Relaxed structures: InAl2N2P

The amount of C in InAl2N2P was varied, by putting it in place of one N atom (next to 3 Al and 1 In) in cells of 24 and 12 atoms. In each cell the atoms and the lattice relaxed.

InAl2N2P (P3m1), relaxed in r2SCAN+rVV10 (VASP):
{"group": "P3m1", "cell": {"a": 3.475, "c": 8.693}, "sites": [["Al", "1b", "1/3", "2/3", 0.3105], ["Al", "1c", "2/3", "1/3", 0.6968], ["In", "1a", 0, 0, 0.9998], ["N", "1a", 0, 0, 0.2521], ["N", "1c", "2/3", "1/3", 0.9114], ["P", "1b", "1/3", "2/3", 0.5793]]}

C substituting for N (next to 3 Al and 1 In) in InAl2N2P (P3m1), 12.5% C, relaxed in r2SCAN (VASP):
{"group": "P3m1", "cell": {"a": 6.899, "c": 8.86}, "sites": [["Al", "1b", "1/3", "2/3", 0.7075], ["Al", "1c", "2/3", "1/3", 0.3061], ["Al", "3d", 0.166, 0.332, 0.305], ["Al", "3d", 0.3333, 0.1667, 0.7003], ["C", "1a", 0, 0, 0.2522], ["In", "1a", 0, 0, 0.0066], ["In", "3d", 0.5012, 0.0024, 0.0039], ["N", "1b", "1/3", "2/3", 0.9159], ["N", "3d", 0.3353, 0.1676, 0.908], ["N", "3d", 0.5, 0, 0.2517], ["P", "1c", "2/3", "1/3", 0.5735], ["P", "3d", 0.1688, 0.3376, 0.5771]]}

C substituting for N (next to 3 Al and 1 In) in InAl2N2P (P3m1), 12.5% C, relaxed in PBEsol (VASP):
{"group": "P3m1", "cell": {"a": 6.881, "c": 8.873}, "sites": [["Al", "1b", "1/3", "2/3", 0.709], ["Al", "1c", "2/3", "1/3", 0.3048], ["Al", "3d", 0.1662, 0.3324, 0.3037], ["Al", "3d", 0.3332, 0.1666, 0.7011], ["C", "1a", 0, 0, 0.2516], ["In", "1a", 0, 0, 0.0071], ["In", "3d", 0.5013, 0.0025, 0.0046], ["N", "1b", "1/3", "2/3", 0.9177], ["N", "3d", 0.0001, 0.5, 0.2514], ["N", "3d", 0.335, 0.1675, 0.9094], ["P", "1c", "2/3", "1/3", 0.5722], ["P", "3d", 0.1691, 0.3381, 0.5757]]}

C substituting for N (next to 3 Al and 1 In) in InAl2N2P (P3m1), 12.5% C, relaxed in LDA (CP2K):
{"group": "P3m1", "cell": {"a": 6.837, "c": 8.796}, "sites": [["Al", "1b", "1/3", "2/3", 0.7081], ["Al", "1c", "2/3", "1/3", 0.3053], ["Al", "3d", 0.1657, 0.3314, 0.3041], ["Al", "3d", 0.3331, 0.1665, 0.7006], ["C", "1a", 0, 0, 0.2519], ["In", "1a", 0, 0, 0.007], ["In", "3d", 0.5012, 0.0025, 0.0045], ["N", "1b", "1/3", "2/3", 0.9166], ["N", "3d", 0.0001, 0.5, 0.2518], ["N", "3d", 0.3349, 0.1675, 0.9086], ["P", "1c", "2/3", "1/3", 0.5732], ["P", "3d", 0.169, 0.3379, 0.5764]]}

C substituting for N (next to 3 Al and 1 In) in InAl2N2P (P3m1), 25% C, relaxed in r2SCAN (VASP):
12
Lattice="3.457 0 0 -1.7285 2.9938 0 0 0 17.8688" pbc="T T T"
In 0 0 0.038
C 0 0 2.236
Al 0 1.996 2.697
P 0 1.996 5.202
Al 1.728 0.998 6.33
N 1.728 0.998 8.198
In 0 0 8.976
N 0 0 11.176
Al 0 1.996 11.69
P 0 1.996 14.034
Al 1.728 0.998 15.181
N 1.728 0.998 16.987

C substituting for N (next to 3 Al and 1 In) in InAl2N2P (P3m1), 25% C, relaxed in PBEsol (VASP):
12
Lattice="3.4432 0 0 -1.7216 2.9819 0 0 0 17.9176" pbc="T T T"
In 0 0 0.05
C 0 0 2.237
Al 0 1.988 2.675
P 0 1.988 5.193
Al 1.722 0.994 6.36
N 1.722 0.994 8.233
In 0 0 9.01
N 0 0 11.206
Al 0 1.988 11.709
P 0 1.988 14.063
Al 1.722 0.994 15.239
N 1.722 0.994 17.05

C substituting for N (next to 3 Al and 1 In) in InAl2N2P (P3m1), 25% C, relaxed in r2SCAN+rVV10 (VASP):
12
Lattice="3.4489 0 0 -1.7244 2.9868 0 0 0 17.8536" pbc="T T T"
In 0 0 0.04
C 0 0 2.234
Al 0 1.991 2.692
P 0 1.991 5.193
Al 1.724 0.996 6.327
N 1.724 0.996 8.192
In 0 0 8.971
N 0 0 11.167
Al 0 1.991 11.677
P 0 1.991 14.019
Al 1.724 0.996 15.171
N 1.724 0.996 16.975

C substituting for N (next to 3 Al and 1 In) in InAl2N2P (P3m1), 25% C, relaxed in LDA (CP2K):
12
Lattice="3.4201 0 0 -1.7101 2.9619 0 0 0 17.7603" pbc="T T T"
In 0 0 0.052
C 0 0 2.222
Al 0 1.975 2.653
P 0 1.975 5.148
Al 1.71 0.987 6.295
N 1.71 0.987 8.15
In 0 0 8.93
N 0 0 11.112
Al 0 1.975 11.613
P 0 1.975 13.949
Al 1.71 0.987 15.103
N 1.71 0.987 16.895
